Relaxed structures: AgReO4

The amount of Pb in AgReO4 was varied, by putting it in place of one Ag atom in cells of 48 and 24 atoms. In each cell the atoms and the lattice relaxed.

AgReO4 (I41/a), relaxed in BLYP (SIESTA):
{"group": "I4_1/a", "origin": 2, "cell": {"a": 5.584, "c": 12.152}, "sites": [["Ag", "4a", 0, 0.25, 0.125], ["O", "16f", 0.1274, 0.4782, 0.7073], ["Re", "4b", 0, 0.25, 0.625]]}

Pb substituting for Ag in AgReO4 (I41/a), 12.5% Pb, relaxed in r2SCAN (VASP):
{"group": "I-4", "cell": {"a": 7.579, "c": 23.433}, "sites": [["Ag", "2b", 0, 0, 0.5], ["Ag", "2c", 0, 0.5, 0.25], ["Ag", "2d", 0, 0.5, 0.75], ["Ag", "8g", 0.2475, 0.7516, 0.3728], ["O", "8g", 0.0429, 0.813, 0.2908], ["O", "8g", 0.0431, 0.8133, 0.7931], ["O", "8g", 0.0491, 0.3123, 0.0416], ["O", "8g", 0.0497, 0.3135, 0.5411], ["O", "8g", 0.0603, 0.7069, 0.6683], ["O", "8g", 0.0619, 0.2026, 0.4155], ["O", "8g", 0.0631, 0.7028, 0.167], ["O", "8g", 0.0654, 0.2097, 0.916], ["Pb", "2a", 0, 0, 0], ["Re", "4e", 0, 0, 0.2489], ["Re", "4f", 0, 0.5, 0.5001], ["Re", "8g", 0.2472, 0.7525, 0.6268]]}

Pb substituting for Ag in AgReO4 (I41/a), 12.5% Pb, relaxed in PBEsol (VASP):
{"group": "I-4", "cell": {"a": 7.524, "c": 23.064}, "sites": [["Ag", "2b", 0, 0, 0.5], ["Ag", "2c", 0, 0.5, 0.25], ["Ag", "2d", 0, 0.5, 0.75], ["Ag", "8g", 0.2472, 0.7514, 0.3727], ["O", "8g", 0.0412, 0.81, 0.2914], ["O", "8g", 0.0416, 0.8107, 0.7944], ["O", "8g", 0.0489, 0.3108, 0.0424], ["O", "8g", 0.05, 0.3104, 0.542], ["O", "8g", 0.0567, 0.7082, 0.6699], ["O", "8g", 0.0587, 0.2021, 0.4157], ["O", "8g", 0.06, 0.7032, 0.1679], ["O", "8g", 0.064, 0.2127, 0.9164], ["Pb", "2a", 0, 0, 0], ["Re", "4e", 0, 0, 0.2486], ["Re", "4f", 0, 0.5, 0.5005], ["Re", "8g", 0.2462, 0.7534, 0.6274]]}

Pb substituting for Ag in AgReO4 (I41/a), 12.5% Pb, relaxed in BLYP (SIESTA):
{"group": "I-4", "cell": {"a": 7.832, "c": 24.906}, "sites": [["Ag", "2b", 0, 0, 0.5], ["Ag", "2c", 0, 0.5, 0.25], ["Ag", "2d", 0, 0.5, 0.75], ["Ag", "8g", 0.2466, 0.2474, 0.6283], ["O", "8g", 0.0461, 0.8185, 0.2889], ["O", "8g", 0.0463, 0.8183, 0.7908], ["O", "8g", 0.0497, 0.3163, 0.0386], ["O", "8g", 0.0498, 0.3188, 0.54], ["O", "8g", 0.0669, 0.2029, 0.4142], ["O", "8g", 0.0679, 0.7015, 0.1646], ["O", "8g", 0.0683, 0.7035, 0.6651], ["O", "8g", 0.0694, 0.2031, 0.9151], ["Pb", "2a", 0, 0, 0], ["Re", "4e", 0, 0, 0.249], ["Re", "4f", 0, 0.5, 0.5007], ["Re", "8g", 0.2487, 0.2497, 0.3745]]}
